Relaxed structures: TaRu3Co2Al4

Films of TaRu3Co2Al4 with (010) faces were cut to different thicknesses. Each has the bulk's composition, and bare surfaces. Indices refer to the conventional cell of the ordered crystal (Amm2). The in-plane lattice was held at the bulk's, and all atoms relaxed.

TaRu3Co2Al4 (Amm2), spin-polarized, relaxed in r2SCAN:
{"group": "Amm2", "cell": {"a": 3.042, "b": 4.19, "c": 20.671}, "sites": [["Al", "2a", 0, 0, 0.1963], ["Al", "2a", 0, 0, 0.406], ["Al", "2a", 0, 0, 0.5952], ["Al", "2a", 0, 0, 0.999], ["Co", "2b", 0.5, 0, 0.4974], ["Co", "2b", 0.5, 0, 0.9031], ["Ru", "2b", 0.5, 0, 0.0961], ["Ru", "2b", 0.5, 0, 0.3043], ["Ru", "2b", 0.5, 0, 0.7001], ["Ta", "2a", 0, 0, 0.8025]]}

The (010) surface of TaRu3Co2Al4 (Amm2), 4.2 Å film, spin-polarized, relaxed in PBEsol:
20
Lattice="20.5992 0 0 0 3.0329 0 0 0 15.0894" pbc="T T F"
Al 10.421 0 6.23
Al 18.509 0 6.274
Ru 16.406 1.516 6.38
Al 1.994 0 6.513
Ta 14.336 0 6.484
Al 6.244 0 6.616
Ru 4.107 1.516 6.568
Co 12.329 1.516 6.617
Ru 8.387 1.516 6.779
Co 20.563 1.516 6.822
Co 10.263 1.516 8.267
Ru 18.687 1.516 8.31
Al 16.544 0 8.473
Co 2.029 1.516 8.472
Ru 14.407 1.516 8.521
Ta 4.036 0 8.606
Al 12.293 0 8.576
Ru 6.107 1.516 8.71
Al 8.209 0 8.815
Al 0.121 0 8.859

The (010) surface of TaRu3Co2Al4 (Amm2), 4.2 Å film, spin-polarized, relaxed in r2SCAN (doubtful):
20
Lattice="20.6706 0 0 0 3.0423 0 0 0 15.0894" pbc="T T F"
Al 18.556 0 6.142
Ru 16.491 1.521 6.212
Al 10.376 0 6.283
Ta 14.43 0 6.328
Co 12.349 1.521 6.414
Al 2.046 0 6.65
Ru 4.14 1.521 6.73
Co 20.612 1.521 6.716
Al 6.276 0 6.788
Ru 8.411 1.521 6.874
Ru 18.747 1.521 8.216
Al 16.612 0 8.301
Al 12.381 0 8.439
Co 10.277 1.521 8.374
Ru 14.476 1.521 8.359
Co 2.014 1.521 8.675
Al 0.041 0 8.806
Ta 4.095 0 8.762
Al 8.221 0 8.947
Ru 6.156 1.521 8.878

The (010) surface of TaRu3Co2Al4 (Amm2), 6.3 Å film, spin-polarized, relaxed in PBEsol:
30
Lattice="20.5992 0 0 0 3.0329 0 0 0 17.1787" pbc="T T F"
Ta 14.341 0 6.403
Al 6.205 0 6.461
Al 18.606 0 6.534
Ru 4.062 1.516 6.496
Ru 16.37 1.516 6.486
Al 1.977 0 6.556
Al 10.352 0 6.573
Ru 8.291 1.516 6.559
Co 0.039 1.516 6.694
Co 12.398 1.516 6.672
Al 0.001 0 8.589
Ta 4.115 0 8.589
Al 8.37 0 8.589
Al 12.293 0 8.589
Al 16.493 0 8.589
Co 1.996 1.516 8.589
Ru 6.253 1.516 8.589
Co 10.372 1.516 8.589
Ru 14.379 1.516 8.589
Ru 18.535 1.516 8.589
Co 0.039 1.516 10.485
Co 12.398 1.516 10.507
Al 1.977 0 10.623
Al 10.352 0 10.606
Al 18.606 0 10.645
Ru 8.291 1.516 10.62
Al 6.205 0 10.718
Ru 4.062 1.516 10.682
Ru 16.37 1.516 10.693
Ta 14.341 0 10.775

The (010) surface of TaRu3Co2Al4 (Amm2), 6.3 Å film, spin-polarized, relaxed in r2SCAN (doubtful):
30
Lattice="20.6706 0 0 0 3.0423 0 0 0 17.1787" pbc="T T F"
Ta 14.423 0 6.4
Al 6.232 0 6.471
Al 18.641 0 6.542
Ru 4.095 1.521 6.482
Ru 8.315 1.521 6.539
Ru 16.447 1.521 6.475
Al 2.011 0 6.574
Al 10.361 0 6.594
Co 0.012 1.521 6.596
Co 12.41 1.521 6.603
Al 0.02 0 8.589
Ta 4.148 0 8.589
Al 8.386 0 8.589
Al 12.331 0 8.589
Al 16.551 0 8.589
Co 2.009 1.521 8.589
Ru 6.29 1.521 8.589
Co 10.374 1.521 8.589
Ru 14.432 1.521 8.589
Ru 18.618 1.521 8.589
Al 2.011 0 10.605
Al 10.361 0 10.585
Al 18.641 0 10.637
Co 0.012 1.521 10.583
Ru 8.315 1.521 10.639
Co 12.41 1.521 10.576
Al 6.232 0 10.708
Ru 4.095 1.521 10.697
Ru 16.447 1.521 10.704
Ta 14.423 0 10.779

The (010) surface of TaRu3Co2Al4 (Amm2), 8.4 Å film, spin-polarized, relaxed in PBEsol:
40
Lattice="20.5992 0 0 0 3.0329 0 0 0 19.2681" pbc="T T F"
Al 6.241 0 6.411
Ta 14.332 0 6.449
Ru 4.035 1.516 6.427
Al 1.925 0 6.512
Ru 16.371 1.516 6.506
Al 10.38 0 6.615
Al 18.6 0 6.563
Ru 8.343 1.516 6.576
Co 0.016 1.516 6.707
Co 12.378 1.516 6.708
Ta 4.097 0 8.447
Al 0.008 0 8.623
Al 8.341 0 8.582
Al 16.499 0 8.615
Co 2.008 1.516 8.608
Ru 6.208 1.516 8.557
Ru 14.374 1.516 8.597
Ru 18.565 1.516 8.625
Al 12.304 0 8.667
Co 10.368 1.516 8.665
Al 2.005 0 10.601
Al 10.307 0 10.645
Co 0.068 1.516 10.603
Ru 8.265 1.516 10.643
Al 6.2 0 10.653
Al 18.641 0 10.687
Ru 4.074 1.516 10.671
Co 12.307 1.516 10.66
Ru 16.508 1.516 10.711
Ta 14.397 0 10.821
Co 2.079 1.516 12.56
Co 10.316 1.516 12.562
Al 0.08 0 12.653
Al 8.3 0 12.705
Ru 18.643 1.516 12.692
Ta 4.033 0 12.819
Al 12.224 0 12.756
Ru 6.072 1.516 12.762
Ru 14.335 1.516 12.841
Al 16.54 0 12.857

The (010) surface of TaRu3Co2Al4 (Amm2), 8.4 Å film, spin-polarized, relaxed in r2SCAN (doubtful):
40
Lattice="20.6706 0 0 0 3.0423 0 0 0 19.2681" pbc="T T F"
Ta 14.411 0 6.408
Ru 4.086 1.521 6.439
Al 1.979 0 6.519
Al 6.273 0 6.453
Al 18.62 0 6.54
Ru 16.446 1.521 6.459
Al 10.377 0 6.621
Ru 8.353 1.521 6.551
Co 12.388 1.521 6.605
Co 20.664 1.521 6.655
Ta 4.122 0 8.475
Al 8.357 0 8.574
Al 12.342 0 8.618
Al 16.564 0 8.583
Co 2.003 1.521 8.619
Ru 6.241 1.521 8.59
Co 10.371 1.521 8.637
Ru 14.426 1.521 8.556
Ru 18.659 1.521 8.594
Al 0.025 0 8.657
Al 10.36 0 10.611
Co 0.035 1.521 10.631
Co 12.338 1.521 10.649
Al 2.007 0 10.65
Al 6.229 0 10.686
Al 18.692 0 10.694
Ru 4.09 1.521 10.712
Ru 8.324 1.521 10.674
Ru 16.577 1.521 10.678
Ta 14.458 0 10.794
Al 0.041 0 12.647
Co 10.329 1.521 12.613
Al 8.284 0 12.728
Al 12.314 0 12.749
Co 2.052 1.521 12.663
Ru 18.688 1.521 12.717
Al 16.608 0 12.815
Ru 6.111 1.521 12.809
Ru 14.421 1.521 12.829
Ta 4.076 0 12.86
